Relaxed structures: InGa3Te3S

One point defect at a time was put into InGa3Te3S: Ga vacancy (site 2 of 3); Te vacancy (site 2 of 3); In interstitial. The perfect cell has 32 atoms. Its lattice was held, and the atoms relaxed.

InGa3Te3S (P3m1), relaxed in rVV10:
{"group": "P3m1", "cell": {"a": 4.117, "c": 16.71}, "sites": [["Ga", "1a", 0, 0, 0.8217], ["Ga", "1b", "1/3", "2/3", 0.181], ["Ga", "1b", "1/3", "2/3", 0.3288], ["In", "1a", 0, 0, 0.6623], ["S", "1b", "1/3", "2/3", 0.5979], ["Te", "1a", 0, 0, 0.1031], ["Te", "1a", 0, 0, 0.4058], ["Te", "1b", "1/3", "2/3", 0.8993]]}

A neutral Ga vacancy (site 2 of 3) in InGa3Te3S (P3m1), 32-atom cell, spin-polarized, relaxed in rVV10:
31
Lattice="8.2339 0 0 -4.117 7.1308 0 0 0 16.7097" pbc="T T T"
Te 2.082 1.182 1.687
Te 6.192 1.195 1.69
Te 0.016 4.764 1.709
Te 4.143 4.756 1.687
Ga 0.022 2.375 2.99
Ga 4.133 2.379 2.998
Ga -2.045 5.947 3.015
Ga 2.082 5.952 2.998
In 0.023 2.366 5.67
In 4.143 2.368 5.68
In -2.036 5.936 5.698
In 2.092 5.937 5.678
S 2.079 1.191 6.772
S 6.203 1.189 6.78
S 0.034 4.741 6.756
S 4.14 4.741 6.775
Te -2.01 5.7 9.861
Te 2.04 5.875 9.95
Te 4.036 2.044 10.314
Te 0.372 2.04 10.584
Ga 4.144 4.64 11.089
Ga -0.011 4.655 11.245
Ga 6.261 1.034 11.431
Ga 2.341 1.355 12.482
Ga 4.019 4.918 13.554
Ga -0.103 4.807 13.737
Ga 6.073 1.289 13.893
Te -2.174 6.452 14.41
Te 3.769 2.487 14.677
Te 1.98 5.978 15.042
Te -0.216 2.564 15.149

A neutral Te vacancy (site 2 of 3) in InGa3Te3S (P3m1), 32-atom cell, relaxed in rVV10:
31
Lattice="8.2339 0 0 -4.117 7.1308 0 0 0 16.7097" pbc="T T T"
Te 6.147 1.159 1.605
Te 0.009 4.788 1.605
Te 4.11 4.755 1.688
Ga 0.434 2.123 2.609
Ga 2.022 5.961 2.994
Ga 4.533 2.524 3.169
Ga -1.981 5.505 3.169
In -0.239 2.512 5.336
In 1.958 5.997 5.668
In 4.047 2.368 5.808
In -2.088 6.003 5.808
S 1.902 1.276 6.651
S 4.03 4.801 6.742
S 6.121 1.195 6.783
S -0.035 4.794 6.783
Te -0.041 2.399 9.935
Te 4.09 2.391 9.948
Te -2.085 5.957 9.948
Te 2.021 5.962 9.956
Ga 2.017 1.211 11.218
Ga 6.149 1.208 11.246
Ga -0.032 4.765 11.246
Ga 4.085 4.771 11.231
Ga 2.028 1.205 13.685
Ga 6.145 1.212 13.72
Ga -0.037 4.767 13.72
Ga 4.099 4.763 13.701
Te -0.015 2.384 15.02
Te 4.07 2.39 15.013
Te -2.094 5.975 15.014
Te 2.041 5.951 14.999

A neutral In interstitial in InGa3Te3S (P3m1), 32-atom cell, relaxed in rVV10:
33
Lattice="8.2339 0 0 -4.117 7.1308 0 0 0 16.7097" pbc="T T T"
Te 6.112 1.153 1.419
Te 1.995 1.151 1.484
Te -0.065 4.72 1.484
Te 4.056 4.72 1.484
Ga -0.084 2.33 2.736
Ga 4.074 2.33 2.736
Ga 1.995 5.931 2.737
Ga -2.121 5.907 2.77
In -0.144 2.296 5.384
In 4.135 2.296 5.384
In -2.121 5.907 5.429
In 1.995 6.001 5.385
S 1.995 1.174 6.47
S -0.046 4.709 6.472
S 4.037 4.709 6.471
S 6.112 1.154 6.652
In 1.996 3.529 8.141
Te -2.12 5.905 9.839
Te -0.142 2.293 10.045
Te 4.135 2.293 10.045
Te 1.997 5.998 10.046
Ga 1.997 1.097 11.24
Ga -0.108 4.743 11.241
Ga 4.102 4.743 11.24
Ga 6.113 1.152 11.476
Ga 1.997 1.123 13.709
Ga -0.086 4.731 13.709
Ga 4.08 4.731 13.709
Ga 6.114 1.152 13.912
Te -0.017 2.365 15.038
Te 4.011 2.365 15.038
Te -2.12 5.905 15.045
Te 1.997 5.854 15.038
